Relaxed structures: Sr2Zn4Ga3Ge

In Sr2Zn4Ga3Ge, one Ga atom in 9 (4-fold site) was replaced by Al or In. All runs used one cell of 30 atoms, in which the atoms and the lattice relaxed.

Sr2Zn4Ga3Ge (C222), relaxed in r2SCAN:
{"group": "C222", "cell": {"a": 6.115, "b": 6.122, "c": 10.799}, "sites": [["Ga", "2c", 0, 0.5, 0.5], ["Ga", "4k", 0.25, 0.25, 0.8694], ["Ge", "2d", 0, 0, 0.5], ["Sr", "4k", 0.25, 0.25, 0.2495], ["Zn", "2a", 0, 0, 0], ["Zn", "2b", 0, 0.5, 0], ["Zn", "4k", 0.25, 0.25, 0.6352]]}

Sr2Zn4Ga3Ge (C222), relaxed in PBEsol:
{"group": "C222", "cell": {"a": 6.066, "b": 6.071, "c": 10.717}, "sites": [["Ga", "2c", 0, 0.5, 0.5], ["Ga", "4k", 0.25, 0.25, 0.8689], ["Ge", "2d", 0, 0, 0.5], ["Sr", "4k", 0.25, 0.25, 0.2495], ["Zn", "2a", 0, 0, 0], ["Zn", "2b", 0, 0.5, 0], ["Zn", "4k", 0.25, 0.25, 0.6357]]}

Al substituting for Ga (4-fold site) in Sr2Zn4Ga3Ge (C222), 1 in 9, relaxed in r2SCAN:
{"group": "C222", "cell": {"a": 6.104, "b": 18.338, "c": 10.837}, "sites": [["Al", "2c", 0, 0.5, 0.5], ["Ga", "4h", 0, 0.1638, 0.5], ["Ga", "4k", 0.25, 0.25, 0.1334], ["Ga", "8l", 0.2496, 0.0837, 0.8709], ["Ge", "2d", 0, 0, 0.5], ["Ge", "4h", 0, 0.3377, 0.5], ["Sr", "4k", 0.25, 0.25, 0.7469], ["Sr", "8l", 0.2497, 0.0839, 0.2468], ["Zn", "2a", 0, 0, 0], ["Zn", "2b", 0, 0.5, 0], ["Zn", "4g", 0, 0.1684, 0], ["Zn", "4g", 0, 0.3318, 0], ["Zn", "4k", 0.25, 0.25, 0.3685], ["Zn", "8l", 0.2487, 0.0822, 0.6381]]}

Al substituting for Ga (4-fold site) in Sr2Zn4Ga3Ge (C222), 1 in 9, relaxed in PBEsol:
{"group": "C222", "cell": {"a": 6.053, "b": 18.183, "c": 10.758}, "sites": [["Al", "2c", 0, 0.5, 0.5], ["Ga", "4h", 0, 0.1644, 0.5], ["Ga", "4k", 0.25, 0.25, 0.1338], ["Ga", "8l", 0.2497, 0.0837, 0.8704], ["Ge", "2d", 0, 0, 0.5], ["Ge", "4h", 0, 0.337, 0.5], ["Sr", "4k", 0.25, 0.25, 0.7476], ["Sr", "8l", 0.2498, 0.0838, 0.247], ["Zn", "2a", 0, 0, 0], ["Zn", "2b", 0, 0.5, 0], ["Zn", "4g", 0, 0.1683, 0], ["Zn", "4g", 0, 0.3319, 0], ["Zn", "4k", 0.25, 0.25, 0.3674], ["Zn", "8l", 0.2485, 0.0825, 0.6386]]}

In substituting for Ga (4-fold site) in Sr2Zn4Ga3Ge (C222), 1 in 9, relaxed in r2SCAN:
{"group": "C222", "cell": {"a": 6.142, "b": 18.458, "c": 10.855}, "sites": [["Ga", "4h", 0, 0.1672, 0.5], ["Ga", "4k", 0.25, 0.25, 0.1311], ["Ga", "8l", 0.2496, 0.0837, 0.8719], ["Ge", "2d", 0, 0, 0.5], ["Ge", "4h", 0, 0.3324, 0.5], ["In", "2c", 0, 0.5, 0.5], ["Sr", "4k", 0.25, 0.25, 0.7512], ["Sr", "8l", 0.2495, 0.4162, 0.2453], ["Zn", "2a", 0, 0, 0], ["Zn", "2b", 0, 0.5, 0], ["Zn", "4g", 0, 0.168, 0], ["Zn", "4g", 0, 0.3322, 0], ["Zn", "4k", 0.25, 0.25, 0.3644], ["Zn", "8l", 0.2392, 0.0868, 0.6399]]}

In substituting for Ga (4-fold site) in Sr2Zn4Ga3Ge (C222), 1 in 9, relaxed in PBEsol:
{"group": "C222", "cell": {"a": 6.09, "b": 18.305, "c": 10.772}, "sites": [["Ga", "4h", 0, 0.1673, 0.5], ["Ga", "4k", 0.25, 0.25, 0.1316], ["Ga", "8l", 0.2498, 0.0837, 0.8716], ["Ge", "2d", 0, 0, 0.5], ["Ge", "4h", 0, 0.3324, 0.5], ["In", "2c", 0, 0.5, 0.5], ["Sr", "4k", 0.25, 0.25, 0.7514], ["Sr", "8l", 0.2494, 0.4163, 0.2453], ["Zn", "2a", 0, 0, 0], ["Zn", "2b", 0, 0.5, 0], ["Zn", "4g", 0, 0.168, 0], ["Zn", "4g", 0, 0.3321, 0], ["Zn", "4k", 0.25, 0.25, 0.3638], ["Zn", "8l", 0.2394, 0.0868, 0.6405]]}
